Relaxed structures: MgCdZn2O4

In MgCdZn2O4, every O atom was replaced by S or Se. Each began in the structure of MgCdZn2O4, and the atoms and the lattice relaxed within its symmetry.

MgCdZn2O4 (P3m1), relaxed in PBEsol (Quantum ESPRESSO):
{"group": "P3m1", "cell": {"a": 3.308, "c": 21.649}, "sites": [["Cd", "1a", 0, 0, 0.1252], ["Cd", "1b", "1/3", "2/3", 0.7433], ["Mg", "1b", "1/3", "2/3", 0.4975], ["Mg", "1b", "1/3", "2/3", 0.9971], ["O", "1a", 0, 0, 0.0234], ["O", "1a", 0, 0, 0.2874], ["O", "1a", 0, 0, 0.5234], ["O", "1a", 0, 0, 0.7881], ["O", "1b", "1/3", "2/3", 0.1703], ["O", "1b", "1/3", "2/3", 0.4064], ["O", "1b", "1/3", "2/3", 0.6413], ["O", "1b", "1/3", "2/3", 0.906], ["Zn", "1a", 0, 0, 0.3783], ["Zn", "1a", 0, 0, 0.614], ["Zn", "1a", 0, 0, 0.878], ["Zn", "1b", "1/3", "2/3", 0.2603]]}

MgCdZn2S4 (P3m1), relaxed in PBEsol (Quantum ESPRESSO):
{"group": "P3m1", "cell": {"a": 3.911, "c": 25.785}, "sites": [["Cd", "1a", 0, 0, 0.1274], ["Cd", "1b", "1/3", "2/3", 0.7452], ["Mg", "1b", "1/3", "2/3", 0.4973], ["Mg", "1b", "1/3", "2/3", 0.9972], ["S", "1a", 0, 0, 0.0302], ["S", "1a", 0, 0, 0.284], ["S", "1a", 0, 0, 0.53], ["S", "1a", 0, 0, 0.7846], ["S", "1b", "1/3", "2/3", 0.1668], ["S", "1b", "1/3", "2/3", 0.4023], ["S", "1b", "1/3", "2/3", 0.6477], ["S", "1b", "1/3", "2/3", 0.9021], ["Zn", "1a", 0, 0, 0.3742], ["Zn", "1a", 0, 0, 0.62], ["Zn", "1a", 0, 0, 0.8744], ["Zn", "1b", "1/3", "2/3", 0.2567]]}

MgCdZn2Se4 (P3m1), relaxed in PBEsol (Quantum ESPRESSO):
{"group": "P3m1", "cell": {"a": 4.103, "c": 27.085}, "sites": [["Cd", "1a", 0, 0, 0.1273], ["Cd", "1b", "1/3", "2/3", 0.7455], ["Mg", "1b", "1/3", "2/3", 0.4974], ["Mg", "1b", "1/3", "2/3", 0.9973], ["Se", "1a", 0, 0, 0.0307], ["Se", "1a", 0, 0, 0.2835], ["Se", "1a", 0, 0, 0.5306], ["Se", "1a", 0, 0, 0.7842], ["Se", "1b", "1/3", "2/3", 0.1659], ["Se", "1b", "1/3", "2/3", 0.4022], ["Se", "1b", "1/3", "2/3", 0.6486], ["Se", "1b", "1/3", "2/3", 0.9021], ["Zn", "1a", 0, 0, 0.3738], ["Zn", "1a", 0, 0, 0.6208], ["Zn", "1a", 0, 0, 0.8742], ["Zn", "1b", "1/3", "2/3", 0.256]]}
